Relaxed structures: ScAg2Sb

In ScAg2Sb, every Ag atom was replaced by Li, Mg or Au. Each began in the structure of ScAg2Sb, and the atoms and the lattice relaxed within its symmetry.

ScAg2Sb (P4/mmm), relaxed in OFR2 (VASP):
{"group": "P4/mmm", "cell": {"a": 4.08, "c": 4.732}, "sites": [["Ag", "2e", 0, 0.5, 0.5], ["Sb", "1c", 0.5, 0.5, 0], ["Sc", "1a", 0, 0, 0]]}

ScLi2Sb (P4/mmm), relaxed in r2SCAN (our DFT code):
{"group": "P4/mmm", "cell": {"a": 4.168, "c": 4.627}, "sites": [["Li", "2e", 0, 0.5, 0.5], ["Sb", "1c", 0.5, 0.5, 0], ["Sc", "1a", 0, 0, 0]]}

ScLi2Sb (P4/mmm), relaxed in OFR2 (VASP):
{"group": "P4/mmm", "cell": {"a": 4.135, "c": 4.591}, "sites": [["Li", "2e", 0, 0.5, 0.5], ["Sb", "1c", 0.5, 0.5, 0], ["Sc", "1a", 0, 0, 0]]}

ScMg2Sb (P4/mmm), relaxed in r2SCAN (our DFT code):
{"group": "P4/mmm", "cell": {"a": 4.366, "c": 4.543}, "sites": [["Mg", "2e", 0, 0.5, 0.5], ["Sb", "1c", 0.5, 0.5, 0], ["Sc", "1a", 0, 0, 0]]}

ScMg2Sb (P4/mmm), relaxed in OFR2 (VASP):
{"group": "P4/mmm", "cell": {"a": 4.329, "c": 4.523}, "sites": [["Mg", "2e", 0, 0.5, 0.5], ["Sb", "1c", 0.5, 0.5, 0], ["Sc", "1a", 0, 0, 0]]}

ScAu2Sb (P4/mmm), relaxed in r2SCAN (our DFT code):
{"group": "P4/mmm", "cell": {"a": 4.126, "c": 4.671}, "sites": [["Au", "2e", 0, 0.5, 0.5], ["Sb", "1c", 0.5, 0.5, 0], ["Sc", "1a", 0, 0, 0]]}

ScAu2Sb (P4/mmm), relaxed in OFR2 (VASP):
{"group": "P4/mmm", "cell": {"a": 4.1, "c": 4.624}, "sites": [["Au", "2e", 0, 0.5, 0.5], ["Sb", "1c", 0.5, 0.5, 0], ["Sc", "1a", 0, 0, 0]]}

ScLi2Sb (P4/mmm), held on the lattice of ScAg2Sb, relaxed in PBEsol (our DFT code):
{"group": "P4/mmm", "cell": {"a": 4.083, "c": 4.659}, "sites": [["Li", "2e", 0, 0.5, 0.5], ["Sb", "1c", 0.5, 0.5, 0], ["Sc", "1a", 0, 0, 0]]}

ScLi2Sb (P4/mmm), held on the lattice of ScAg2Sb, relaxed in r2SCAN (our DFT code):
{"group": "P4/mmm", "cell": {"a": 4.106, "c": 4.808}, "sites": [["Li", "2e", 0, 0.5, 0.5], ["Sb", "1c", 0.5, 0.5, 0], ["Sc", "1a", 0, 0, 0]]}

ScLi2Sb (P4/mmm), held on the lattice of ScAg2Sb, relaxed in OFR2 (VASP):
{"group": "P4/mmm", "cell": {"a": 4.08, "c": 4.732}, "sites": [["Li", "2e", 0, 0.5, 0.5], ["Sb", "1c", 0.5, 0.5, 0], ["Sc", "1a", 0, 0, 0]]}
